Relaxed structures: WMo3S4Se2Te2

One point defect at a time was put into WMo3S4Se2Te2: Se-on-S antisite (site 1 of 4); Se vacancy (site 2 of 2); Mo vacancy (next to 6 Te). The perfect cell has 36 atoms. Its lattice was held, and the atoms relaxed.

WMo3S4Se2Te2 (P3m1), relaxed in r2SCAN+D3(BJ) (VASP):
{"group": "P3m1", "cell": {"a": 3.282, "c": 25.982}, "sites": [["Mo", "1a", 0, 0, 0.5124], ["Mo", "1b", "1/3", "2/3", 0.2558], ["Mo", "1b", "1/3", "2/3", 0.7544], ["S", "1b", "1/3", "2/3", 0.0563], ["S", "1b", "1/3", "2/3", 0.4539], ["S", "1b", "1/3", "2/3", 0.5708], ["S", "1b", "1/3", "2/3", 0.939], ["Se", "1a", 0, 0, 0.6904], ["Se", "1a", 0, 0, 0.8185], ["Te", "1a", 0, 0, 0.1827], ["Te", "1a", 0, 0, 0.3289], ["W", "1a", 0, 0, 0.9976]]}

WMo3S4Se2Te2 (P3m1), relaxed in rev-vdW-DF2 (VASP):
{"group": "P3m1", "cell": {"a": 3.285, "c": 25.964}, "sites": [["Mo", "1a", 0, 0, 0.5121], ["Mo", "1c", "2/3", "1/3", 0.2558], ["Mo", "1c", "2/3", "1/3", 0.7544], ["S", "1c", "2/3", "1/3", 0.0572], ["S", "1c", "2/3", "1/3", 0.4531], ["S", "1c", "2/3", "1/3", 0.571], ["S", "1c", "2/3", "1/3", 0.9386], ["Se", "1a", 0, 0, 0.6896], ["Se", "1a", 0, 0, 0.8193], ["Te", "1a", 0, 0, 0.1819], ["Te", "1a", 0, 0, 0.3297], ["W", "1a", 0, 0, 0.9979]]}

A neutral Se-on-S antisite (site 1 of 4) in WMo3S4Se2Te2 (P3m1), 36-atom cell, relaxed in r2SCAN+D3(BJ) (VASP):
{"group": "P31m", "cell": {"a": 5.685, "c": 25.982}, "sites": [["Mo", "1a", 0, 0, 0.2465], ["Mo", "1a", 0, 0, 0.7436], ["Mo", "2b", "1/3", "2/3", 0.2467], ["Mo", "2b", "1/3", "2/3", 0.7436], ["Mo", "3c", 0, 0.6667, 0.488], ["S", "1a", 0, 0, 0.4296], ["S", "1a", 0, 0, 0.5464], ["S", "1a", 0, 0, 0.9433], ["S", "2b", "1/3", "2/3", 0.0594], ["S", "2b", "1/3", "2/3", 0.4296], ["S", "2b", "1/3", "2/3", 0.5464], ["S", "2b", "1/3", "2/3", 0.9417], ["Se", "1a", 0, 0, 0.0653], ["Se", "3c", 0, 0.6659, 0.1827], ["Se", "3c", 0, 0.6669, 0.3107], ["Te", "3c", 0, 0.6666, 0.6705], ["Te", "3c", 0, 0.6668, 0.8167], ["W", "3c", 0, 0.6622, 0.0008]]}

A neutral Se-on-S antisite (site 1 of 4) in WMo3S4Se2Te2 (P3m1), 36-atom cell, relaxed in rev-vdW-DF2 (VASP):
{"group": "P31m", "cell": {"a": 5.69, "c": 25.964}, "sites": [["Mo", "1a", 0, 0, 0.2465], ["Mo", "1a", 0, 0, 0.7436], ["Mo", "2b", "1/3", "2/3", 0.2468], ["Mo", "2b", "1/3", "2/3", 0.7437], ["Mo", "3c", 0, 0.6667, 0.4882], ["S", "1a", 0, 0, 0.4293], ["S", "1a", 0, 0, 0.5471], ["S", "1a", 0, 0, 0.9424], ["S", "2b", "1/3", "2/3", 0.0598], ["S", "2b", "1/3", "2/3", 0.4293], ["S", "2b", "1/3", "2/3", 0.5471], ["S", "2b", "1/3", "2/3", 0.9408], ["Se", "1a", 0, 0, 0.0659], ["Se", "3c", 0, 0.6659, 0.1819], ["Se", "3c", 0, 0.6669, 0.3115], ["Te", "3c", 0, 0.6666, 0.6697], ["Te", "3c", 0, 0.6668, 0.8175], ["W", "3c", 0, 0.6623, 0.0005]]}

A neutral Se vacancy (site 2 of 2) in WMo3S4Se2Te2 (P3m1), 36-atom cell, relaxed in r2SCAN+D3(BJ) (VASP):
{"group": "P31m", "cell": {"a": 5.685, "c": 25.982}, "sites": [["Mo", "1a", 0, 0, 0.4871], ["Mo", "2b", "1/3", "2/3", 0.4871], ["Mo", "3c", 0, 0.3309, 0.2463], ["Mo", "3c", 0, 0.3333, 0.7439], ["S", "3c", 0, 0.333, 0.4286], ["S", "3c", 0, 0.3332, 0.0609], ["S", "3c", 0, 0.3334, 0.5456], ["S", "3c", 0, 0.3334, 0.9435], ["Se", "1a", 0, 0, 0.1836], ["Se", "2b", "1/3", "2/3", 0.1824], ["Se", "2b", "1/3", "2/3", 0.3105], ["Te", "1a", 0, 0, 0.6708], ["Te", "1a", 0, 0, 0.817], ["Te", "2b", "1/3", "2/3", 0.6708], ["Te", "2b", "1/3", "2/3", 0.817], ["W", "1a", 0, 0, 0.0022], ["W", "2b", "1/3", "2/3", 0.0023]]}

A neutral Se vacancy (site 2 of 2) in WMo3S4Se2Te2 (P3m1), 36-atom cell, relaxed in rev-vdW-DF2 (VASP):
{"group": "P31m", "cell": {"a": 5.69, "c": 25.964}, "sites": [["Mo", "1a", 0, 0, 0.4876], ["Mo", "2b", "1/3", "2/3", 0.4875], ["Mo", "3c", 0, 0.3317, 0.2462], ["Mo", "3c", 0, "1/3", 0.7439], ["S", "3c", 0, 0.3331, 0.4286], ["S", "3c", 0, 0.3332, 0.0612], ["S", "3c", 0, 0.3333, 0.5465], ["S", "3c", 0, 0.3334, 0.9426], ["Se", "1a", 0, 0, 0.1827], ["Se", "2b", "1/3", "2/3", 0.1816], ["Se", "2b", "1/3", "2/3", 0.3112], ["Te", "1a", 0, 0, 0.67], ["Te", "1a", 0, 0, 0.8178], ["Te", "2b", "1/3", "2/3", 0.67], ["Te", "2b", "1/3", "2/3", 0.8178], ["W", "1a", 0, 0, 0.0019], ["W", "2b", "1/3", "2/3", 0.0019]]}

A neutral Mo vacancy (next to 6 Te) in WMo3S4Se2Te2 (P3m1), 36-atom cell, relaxed in r2SCAN+D3(BJ) (VASP):
{"group": "P31m", "cell": {"a": 5.685, "c": 25.982}, "sites": [["Mo", "1a", 0, 0, 0.2454], ["Mo", "2b", "1/3", "2/3", 0.2454], ["Mo", "2b", "1/3", "2/3", 0.7443], ["Mo", "3c", 0, 0.6663, 0.4861], ["S", "1a", 0, 0, 0.0626], ["S", "1a", 0, 0, 0.4277], ["S", "1a", 0, 0, 0.5444], ["S", "1a", 0, 0, 0.9454], ["S", "2b", "1/3", "2/3", 0.0627], ["S", "2b", "1/3", "2/3", 0.4276], ["S", "2b", "1/3", "2/3", 0.5446], ["S", "2b", "1/3", "2/3", 0.9453], ["Se", "3c", 0, 0.6667, 0.3094], ["Se", "3c", 0, 0.6667, 0.1814], ["Te", "3c", 0, 0.6862, 0.8173], ["Te", "3c", 0, 0.6863, 0.6712], ["W", "3c", 0, 0.6663, 0.004]]}

A neutral Mo vacancy (next to 6 Te) in WMo3S4Se2Te2 (P3m1), 36-atom cell, relaxed in rev-vdW-DF2 (VASP):
{"group": "P31m", "cell": {"a": 5.69, "c": 25.964}, "sites": [["Mo", "1a", 0, 0, 0.2455], ["Mo", "2b", "1/3", "2/3", 0.2455], ["Mo", "2b", "1/3", "2/3", 0.7442], ["Mo", "3c", 0, 0.6663, 0.4864], ["S", "1a", 0, 0, 0.0629], ["S", "1a", 0, 0, 0.4275], ["S", "1a", 0, 0, 0.5453], ["S", "1a", 0, 0, 0.9445], ["S", "2b", "1/3", "2/3", 0.063], ["S", "2b", "1/3", "2/3", 0.4274], ["S", "2b", "1/3", "2/3", 0.5455], ["S", "2b", "1/3", "2/3", 0.9443], ["Se", "3c", 0, 0.6666, 0.3103], ["Se", "3c", 0, 0.6666, 0.1807], ["Te", "3c", 0, 0.685, 0.818], ["Te", "3c", 0, 0.685, 0.6703], ["W", "3c", 0, 0.6663, 0.0037]]}
